Computed properties of Mo7Co (Cmmm)

Mo7Co was modelled from Fe7Ni (Cmmm; itself made from Fe by substitution) by replacing Ni by Co, then replacing Fe by Mo.

VASP relaxed the cell in PBEsol, with PBE PAW potentials (Co, Mo_sv), a 500 eV cutoff, Gaussian smearing of 0.1 eV. A copy was also relaxed with the machine-learned potential MACE-MPA-0.

Computing times, on virtual CPUs of a shared Intel Xeon (Granite Rapids) server
Method | k-points | One run
PBEsol (VASP) | 8×8×9 | 2.9 min on 8 CPUs
MACE-MPA-0 | n/a | under 1 s on 1 CPU
One run is the wall time to compute the 8-atom cell from scratch, at fixed geometry with those k-points, plus any analysis of its bands, orbitals and charges, which differs between methods.

The density of states is a broadened average over interpolated bands, and can be 20% or more from the value at the Fermi level itself. The spins were started parallel, and another order may lie lower.

The crystal is orthorhombic (Cmmm). Its primitive cell in POSCAR format:
Mo7Co
1.0
3.1015 -4.3648 0
3.1015 4.3648 0
0 0 4.3736
Mo Co
7 1
Direct
0.7483 0.7483 0
0.243 0.757 0
0.5 0.5 0.5
0 0.5 0.5
0.2517 0.2517 0
0.757 0.243 0
0.5 0 0.5
0 0 0.5

Property | PBEsol | MACE-MPA-0
Formation energy (eV/atom) | 0.095 | 0.098
Spin moment per atom (μB) | 0.21 | n/a
Volume per atom (Å³) | 14.80 | 15.16
Bulk modulus (GPa) | n/a | 274
Density of states at E_F (states/eV per atom) | 0.88 | n/a

It has no band gap in PBEsol, and the states at the Fermi level are mainly Mo d and Co d.

At 0 K, MACE-MPA-0 finds no imaginary vibration in a supercell of 64 atoms. In PBEsol it is unstable against its elements.